Computed properties of HfNbV2C4 (Cmmm)

This crystal was derived from HfNbTi2C4 (Cmmm; itself made from HfC by substitution) by replacing Ti by V.

Structure relaxed by r2SCAN in our DFT code. Also run on that structure: the hybrid HSE06 (our DFT code). Relaxed separately: PBEsol (our DFT code) and the machine-learned potential PET-MAD-S 1.6.

Computing times, on virtual CPUs of a shared AMD EPYC server
Method | k-points | One run
r2SCAN (our DFT code) | 7×7×11 | 60 s on 1 CPU
r2SCAN (VASP) | 7×7×11 | not given
PBEsol (our DFT code) | 7×7×11 | 35 s on 1 CPU
r2SCAN+SOC (our DFT code) | 7×7×11 | 74 s on 2 CPUs
TM (VASP) | 7×7×11 | not given
HSE06 (our DFT code) | 6×6×9 | 48 s on 4 CPUs
HSE03 (our DFT code) | 6×6×9 | 51 s on 4 CPUs
PET-MAD-S 1.6 | n/a | under 1 s on 1 CPU
One run is the wall time to compute the 8-atom cell from scratch, at fixed geometry with those k-points, plus any analysis of its bands, orbitals and charges, which differs between methods.

The formation energy's elemental references include diamond-cubic C. HSE06 tends to make a metal's bands too wide and its moments too large, so a GGA is often nearer to measurement. The density of states is a broadened average over interpolated bands, and can be 20% or more from the value at the Fermi level itself.

The crystal is orthorhombic (Cmmm). Its primitive cell in extended XYZ format, in Å:
8
Lattice="3.1067 -4.3598 0 3.1067 4.3598 0 0 0 3.1018" pbc="T T T"
C 4.69 0 0
C 3.107 2.201 1.551
C 3.107 -2.201 1.551
C 1.523 0 0
V 1.553 2.18 0
V 1.553 -2.18 0
Nb 0 0 1.551
Hf 3.107 0 1.551

At 0 K, PBEsol finds it unstable, with imaginary vibration at the zone centre (down to 141i cm⁻¹).

Property | r2SCAN | HSE06 | PBEsol | PET-MAD-S 1.6
Formation energy (eV/atom) | −0.629 | n/a | −0.552 | −0.652
Volume per atom (Å³) | 10.50 | n/a | 10.28 | 10.55
Bulk modulus (GPa) | n/a | n/a | 292 | 255
Density of states at E_F (states/eV per atom) | 0.50 | 0.40 | 0.51 | n/a
Shear modulus (GPa) | n/a | n/a | 206 | 155
Debye temperature from elasticity (K) | n/a | n/a | 745 | 652
Highest phonon at Γ (cm⁻¹) | n/a | n/a | 803 | 783

It has no band gap in r2SCAN, and the states at the Fermi level are mainly V d. It has none in HSE06 or HSE03 either.